Crystal record: KLiBr3 (R-3c)

This crystal was built from KAgBr3 (R3c) by replacing Ag by Li.

Method
VASP relaxed the cell in PBE, with PBE PAW potentials (Li_sv, K_sv, Br), a 520 eV cutoff, Gaussian smearing of 0.1 eV. A copy was also relaxed with the machine-learned potential PET-OMat-S.

Computing times, on virtual CPUs of a shared server
Method | k-points | One run
PBE (VASP) | 5×5×5 | 2.5 min on 2 CPUs
LAK (VASP) | 5×5×5 | 4.6 min on 2 CPUs
PET-OMat-S | n/a | under 1 s on 1 CPU
One run is the wall time to compute the 10-atom cell from scratch, at fixed geometry with those k-points, plus any analysis of its bands, orbitals and charges, which differs between methods.

A machine-learned potential finds that this structure, once disturbed, distorts and gains at least 105 meV per atom. The density of states is a broadened average over interpolated bands, and can be 20% or more from the value at the Fermi level itself. The formation energy's elemental references include the Br2 molecule.

Structure
The crystal is trigonal (R-3c). Its primitive cell in fractional coordinates:
a, b, c = 7.051, 7.051, 7.051 Å; α, β, γ = 68.1°, 68.1°, 68.1°
K 0.2557 0.2557 0.2557
K 0.7557 0.7557 0.7557
Br 0.2557 0.8149 0.6966
Br 0.8149 0.6966 0.2557
Br 0.6966 0.2557 0.8149
Br 0.1966 0.3149 0.7557
Br 0.7557 0.1966 0.3149
Br 0.3149 0.7557 0.1966
Li 0.0057 0.0057 0.0057
Li 0.5057 0.5057 0.5057

Properties
Property | Method and value
Formation energy (eV/atom) | PBE gives −1.260, PET-OMat-S gives −1.310
Volume per atom (Å³) | PBE gives 29.04, PET-OMat-S gives 29.20
Density of states at E_F (states/eV per atom) | PBE gives 1.11

It has no band gap in PBE, and the states at the Fermi level are mainly Br p.

Stability
At 0 K, PET-OMat-S finds it unstable against strain.